Pb3HgO4 (P4/mmm)

Pb3HgO4 was built from Ca3CdO4 (P4/mmm) by replacing Cd by Mg, then replacing Ca by Pb, then replacing Mg by Hg.

The geometry is from rVV10 (our DFT code, 420 eV cutoff) under symmetry constraints. Values from r2SCAN+rVV10 (our DFT code) and LDA (VASP) follow a separate relaxation.

Computing times, on virtual CPUs of a shared Intel Xeon (Granite Rapids) server
Method | k-points | One run
rVV10 (our DFT code) | 7×7×2 | 57 s on 1 CPU
LDA (VASP) | 7×7×2 | not given
r2SCAN+rVV10 (our DFT code) | 7×7×2 | 49 s on 1 CPU
One run is the wall time to compute the 8-atom cell from scratch, at fixed geometry with those k-points, plus any analysis of its bands, orbitals and charges, which differs between methods.

A machine-learned potential finds that this structure, once disturbed, distorts and gains at least 71 meV per atom. The geometry comes from the rVV10 functional, which tends to make lattice constants too large, by up to about 3%.

Tetragonal, P4/mmm (No. 123), with a = 3.709 Å, c = 10.299 Å
O 2g (0, 0, 0.2270), 1c (1/2, 1/2, 0), 1d (1/2, 1/2, 1/2)
Pb 2h (1/2, 1/2, 0.2349), 1b (0, 0, 1/2)
Hg 1a (0, 0, 0)

Hg has 6 O at 2.34 to 2.62 Å; Pb has 6 O at 2.42 to 2.81 Å.

Method | Formation energy (eV/atom) | Volume per atom (Å³) | Highest TO phonon at Γ (cm⁻¹)
rVV10 | −0.912 | 17.71 | 363
r2SCAN+rVV10 | n/a | 16.87 | 390
LDA | n/a | 16.09 | n/a

It has no band gap in rVV10.

At 0 K, rVV10 finds it unstable, with imaginary vibration at the zone centre (down to 175i cm⁻¹).